GaB2P3 (I-4m2)

This crystal was built from GaAl2P3 (I-4m2; itself made from AlP by substitution) by replacing Al by B.

Method
We optimised the atoms and lattice with plane-wave PBE in VASP, keeping the symmetry. We then ran the hybrid PBE0@PBE (GPAW) on the result. For comparison we relaxed it with the machine-learned potential PET-OMAD-S and MS2 (GPAW).

Computing times, on virtual CPUs of a shared server
Method | k-points | One run
PBE (VASP) | 10×10×10 | not given
MS2 (GPAW) | 10×10×10 | 3.3 min on 8 CPUs
PBE0@PBE (GPAW) | 5×5×5 | 5.2 min on 2 CPUs
PET-OMAD-S | n/a | under 1 s on 1 CPU
One run is the wall time to compute the 6-atom cell from scratch, at fixed geometry with those k-points, plus any analysis of its bands, orbitals and charges, which differs between methods.

The formation energy's elemental references include orthorhombic P. In PBE, the conduction edge lies off the points of symmetry and was only roughly located, which at times puts the electron mass 10% or more off.

Structure
data_GaB2P3
_symmetry_space_group_name_H-M 'I-4m2'
_symmetry_Int_Tables_number 119
_cell_length_a 3.398
_cell_length_b 3.398
_cell_length_c 14.974
_cell_angle_alpha 90
_cell_angle_beta 90
_cell_angle_gamma 90
loop_
_atom_site_label
_atom_site_fract_x
_atom_site_fract_y
_atom_site_fract_z
B1 0 0 0.1757
P1 0 0.5 0.25
P2 0.5 0 0.103
Ga1 0 0 0.5

Ga has 4 P at 2.29 Å; B has 4 P at 2.02 to 2.03 Å.

Properties
Property | Method and value
Band gap (eV) | PBE gives 0.51, PBE0@PBE gives 1.87, MS2 gives 0.93
Formation energy (eV/atom) | PBE gives −0.229, PET-OMAD-S gives −0.259, MS2 gives −0.276
Volume per atom (Å³) | PBE gives 14.41, PET-OMAD-S gives 14.04, MS2 gives 14.30
Bulk modulus (GPa) | PET-OMAD-S gives 127
Harmonic-mean electron mass (m_e) | PBE gives 0.337
Harmonic-mean hole mass (m_e) | PBE gives 0.26

In PBE the gap is nearly direct; the valence edge is mainly P p; the conduction edge is mainly B p and P s.

Stability
At 0 K, local-orbital PBEsol in the program SIESTA finds no imaginary vibration at the zone centre.